Relaxed structures: La2PdNiSb2

In La2PdNiSb2, every Sb atom was replaced by Sn, Pb or Bi. Each began in the structure of La2PdNiSb2, and the atoms and the lattice relaxed within its symmetry.

La2PdNiSb2 (P-6m2), relaxed in PBEsol (our DFT code):
{"group": "P-6m2", "cell": {"a": 4.495, "c": 8.16}, "sites": [["La", "2i", "2/3", "1/3", 0.2473], ["Ni", "1a", 0, 0, 0], ["Pd", "1d", "1/3", "2/3", 0.5], ["Sb", "1b", 0, 0, 0.5], ["Sb", "1c", "1/3", "2/3", 0]]}

La2PdNiSb2 (P-6m2), relaxed in AM05 (VASP):
{"group": "P-6m2", "cell": {"a": 4.496, "c": 8.149}, "sites": [["La", "2i", "2/3", "1/3", 0.2474], ["Ni", "1a", 0, 0, 0], ["Pd", "1d", "1/3", "2/3", 0.5], ["Sb", "1b", 0, 0, 0.5], ["Sb", "1c", "1/3", "2/3", 0]]}

La2PdNiSb2 (P-6m2), relaxed in HSE06 (our DFT code):
{"group": "P-6m2", "cell": {"a": 4.533, "c": 8.266}, "sites": [["La", "2i", "2/3", "1/3", 0.2471], ["Ni", "1a", 0, 0, 0], ["Pd", "1d", "1/3", "2/3", 0.5], ["Sb", "1b", 0, 0, 0.5], ["Sb", "1c", "1/3", "2/3", 0]]}

La2PdNiSn2 (P-6m2), unstable to distortion according to a learned potential, relaxed in AM05 (VASP):
{"group": "P-6m2", "cell": {"a": 4.651, "c": 7.479}, "sites": [["La", "2i", "2/3", "1/3", 0.2464], ["Ni", "1a", 0, 0, 0], ["Pd", "1d", "1/3", "2/3", 0.5], ["Sn", "1b", 0, 0, 0.5], ["Sn", "1c", "1/3", "2/3", 0]]}

La2PdNiSn2 (P-6m2), unstable to distortion according to a learned potential, relaxed in r2SCAN (VASP) (doubtful: it relaxed to a cell whose proportions differ from the given one's by over 8%):
{"group": "P-6m2", "cell": {"a": 4.572, "c": 8.322}, "sites": [["La", "2i", "2/3", "1/3", 0.2451], ["Ni", "1a", 0, 0, 0], ["Pd", "1d", "1/3", "2/3", 0.5], ["Sn", "1b", 0, 0, 0.5], ["Sn", "1c", "1/3", "2/3", 0]]}

La2PdNiSn2 (P-6m2), unstable to distortion according to a learned potential, relaxed in HSE06 (our DFT code):
{"group": "P-6m2", "cell": {"a": 4.671, "c": 7.737}, "sites": [["La", "2i", "2/3", "1/3", 0.2451], ["Ni", "1a", 0, 0, 0], ["Pd", "1d", "1/3", "2/3", 0.5], ["Sn", "1b", 0, 0, 0.5], ["Sn", "1c", "1/3", "2/3", 0]]}

La2PdNiPb2 (P-6m2), unstable to distortion according to a learned potential, relaxed in AM05 (VASP):
{"group": "P-6m2", "cell": {"a": 4.751, "c": 7.351}, "sites": [["La", "2i", "2/3", "1/3", 0.2474], ["Ni", "1a", 0, 0, 0], ["Pb", "1b", 0, 0, 0.5], ["Pb", "1c", "1/3", "2/3", 0], ["Pd", "1d", "1/3", "2/3", 0.5]]}

La2PdNiPb2 (P-6m2), unstable to distortion according to a learned potential, relaxed in r2SCAN (VASP):
{"group": "P-6m2", "cell": {"a": 4.764, "c": 7.662}, "sites": [["La", "2i", "2/3", "1/3", 0.2474], ["Ni", "1a", 0, 0, 0], ["Pb", "1b", 0, 0, 0.5], ["Pb", "1c", "1/3", "2/3", 0], ["Pd", "1d", "1/3", "2/3", 0.5]]}

La2PdNiPb2 (P-6m2), unstable to distortion according to a learned potential, relaxed in TM (VASP):
{"group": "P-6m2", "cell": {"a": 4.777, "c": 7.32}, "sites": [["La", "2i", "2/3", "1/3", 0.2472], ["Ni", "1a", 0, 0, 0], ["Pb", "1b", 0, 0, 0.5], ["Pb", "1c", "1/3", "2/3", 0], ["Pd", "1d", "1/3", "2/3", 0.5]]}

La2PdNiPb2 (P-6m2), unstable to distortion according to a learned potential, relaxed in HSE06 (our DFT code):
{"group": "P-6m2", "cell": {"a": 4.771, "c": 7.595}, "sites": [["La", "2i", "2/3", "1/3", 0.2464], ["Ni", "1a", 0, 0, 0], ["Pb", "1b", 0, 0, 0.5], ["Pb", "1c", "1/3", "2/3", 0], ["Pd", "1d", "1/3", "2/3", 0.5]]}

La2PdNiBi2 (P-6m2), unstable to distortion according to a learned potential, relaxed in AM05 (VASP):
{"group": "P-6m2", "cell": {"a": 4.619, "c": 8.094}, "sites": [["Bi", "1b", 0, 0, 0.5], ["Bi", "1c", "1/3", "2/3", 0], ["La", "2i", "2/3", "1/3", 0.2481], ["Ni", "1a", 0, 0, 0], ["Pd", "1d", "1/3", "2/3", 0.5]]}

La2PdNiBi2 (P-6m2), unstable to distortion according to a learned potential, relaxed in r2SCAN (VASP):
{"group": "P-6m2", "cell": {"a": 4.65, "c": 8.311}, "sites": [["Bi", "1b", 0, 0, 0.5], ["Bi", "1c", "1/3", "2/3", 0], ["La", "2i", "2/3", "1/3", 0.2483], ["Ni", "1a", 0, 0, 0], ["Pd", "1d", "1/3", "2/3", 0.5]]}

La2PdNiBi2 (P-6m2), unstable to distortion according to a learned potential, relaxed in TM (VASP):
{"group": "P-6m2", "cell": {"a": 4.642, "c": 8.07}, "sites": [["Bi", "1b", 0, 0, 0.5], ["Bi", "1c", "1/3", "2/3", 0], ["La", "2i", "2/3", "1/3", 0.248], ["Ni", "1a", 0, 0, 0], ["Pd", "1d", "1/3", "2/3", 0.5]]}

La2PdNiBi2 (P-6m2), unstable to distortion according to a learned potential, relaxed in HSE06 (our DFT code):
{"group": "P-6m2", "cell": {"a": 4.648, "c": 8.24}, "sites": [["Bi", "1b", 0, 0, 0.5], ["Bi", "1c", "1/3", "2/3", 0], ["La", "2i", "2/3", "1/3", 0.2476], ["Ni", "1a", 0, 0, 0], ["Pd", "1d", "1/3", "2/3", 0.5]]}

La2PdNiBi2 (P-6m2), held on the lattice of La2PdNiSb2, relaxed in PBEsol (our DFT code):
{"group": "P-6m2", "cell": {"a": 4.495, "c": 8.161}, "sites": [["Bi", "1b", 0, 0, 0.5], ["Bi", "1c", "1/3", "2/3", 0], ["La", "2i", "2/3", "1/3", 0.2474], ["Ni", "1a", 0, 0, 0], ["Pd", "1d", "1/3", "2/3", 0.5]]}

La2PdNiBi2 (P-6m2), held on the lattice of La2PdNiSb2, relaxed in AM05 (VASP):
{"group": "P-6m2", "cell": {"a": 4.496, "c": 8.149}, "sites": [["Bi", "1b", 0, 0, 0.5], ["Bi", "1c", "1/3", "2/3", 0], ["La", "2i", "2/3", "1/3", 0.2474], ["Ni", "1a", 0, 0, 0], ["Pd", "1d", "1/3", "2/3", 0.5]]}

La2PdNiBi2 (P-6m2), held on the lattice of La2PdNiSb2, relaxed in r2SCAN (VASP):
{"group": "P-6m2", "cell": {"a": 4.53, "c": 8.353}, "sites": [["Bi", "1b", 0, 0, 0.5], ["Bi", "1c", "1/3", "2/3", 0], ["La", "2i", "2/3", "1/3", 0.2476], ["Ni", "1a", 0, 0, 0], ["Pd", "1d", "1/3", "2/3", 0.5]]}

La2PdNiBi2 (P-6m2), held on the lattice of La2PdNiSb2, relaxed in HSE06 (our DFT code):
{"group": "P-6m2", "cell": {"a": 4.533, "c": 8.264}, "sites": [["Bi", "1b", 0, 0, 0.5], ["Bi", "1c", "1/3", "2/3", 0], ["La", "2i", "2/3", "1/3", 0.2472], ["Ni", "1a", 0, 0, 0], ["Pd", "1d", "1/3", "2/3", 0.5]]}
